Relaxed structures: Pb4SnS3Te2

Biaxial strain was applied to Pb4SnS3Te2 in the (001) plane. Positive strain is tensile. The atoms and the rest of the lattice relaxed, so that the only stress is the imposed one.

Pb4SnS3Te2 (I4mm), -1.5% biaxial strain in the (001) plane, relaxed in LDA (VASP):
{"group": "I4mm", "cell": {"a": 4.236, "c": 30.404}, "sites": [["Pb", "2a", 0, 0, 0.2082], ["Pb", "2a", 0, 0, 0.3991], ["Pb", "2a", 0, 0, 0.5868], ["Pb", "2a", 0, 0, 0.8039], ["S", "2a", 0, 0, 0.3049], ["S", "2a", 0, 0, 0.4944], ["S", "2a", 0, 0, 0.9042], ["Sn", "2a", 0, 0, 0.9929], ["Te", "2a", 0, 0, 0.104], ["Te", "2a", 0, 0, 0.7016]]}

Pb4SnS3Te2 (I4mm), +1.5% biaxial strain in the (001) plane, relaxed in LDA (VASP):
{"group": "I4mm", "cell": {"a": 4.365, "c": 30.066}, "sites": [["Pb", "2a", 0, 0, 0.2063], ["Pb", "2a", 0, 0, 0.3998], ["Pb", "2a", 0, 0, 0.5903], ["Pb", "2a", 0, 0, 0.8046], ["S", "2a", 0, 0, 0.3046], ["S", "2a", 0, 0, 0.496], ["S", "2a", 0, 0, 0.9033], ["Sn", "2a", 0, 0, 0.9935], ["Te", "2a", 0, 0, 0.1003], ["Te", "2a", 0, 0, 0.7013]]}

Pb4SnS3Te2 (I4mm), +3% biaxial strain in the (001) plane, relaxed in LDA (VASP):
{"group": "I4mm", "cell": {"a": 4.43, "c": 29.987}, "sites": [["Pb", "2a", 0, 0, 0.2061], ["Pb", "2a", 0, 0, 0.4], ["Pb", "2a", 0, 0, 0.5909], ["Pb", "2a", 0, 0, 0.8049], ["S", "2a", 0, 0, 0.3046], ["S", "2a", 0, 0, 0.4961], ["S", "2a", 0, 0, 0.903], ["Sn", "2a", 0, 0, 0.9935], ["Te", "2a", 0, 0, 0.0996], ["Te", "2a", 0, 0, 0.7013]]}

Pb4SnS3Te2 (I4mm), +3% biaxial strain in the (001) plane, other dimensions held, relaxed in LDA (VASP):
{"group": "I4mm", "cell": {"a": 4.43, "c": 30.188}, "sites": [["Pb", "2a", 0, 0, 0.2057], ["Pb", "2a", 0, 0, 0.3997], ["Pb", "2a", 0, 0, 0.5902], ["Pb", "2a", 0, 0, 0.8046], ["S", "2a", 0, 0, 0.305], ["S", "2a", 0, 0, 0.4961], ["S", "2a", 0, 0, 0.9035], ["Sn", "2a", 0, 0, 0.9931], ["Te", "2a", 0, 0, 0.1001], ["Te", "2a", 0, 0, 0.7019]]}
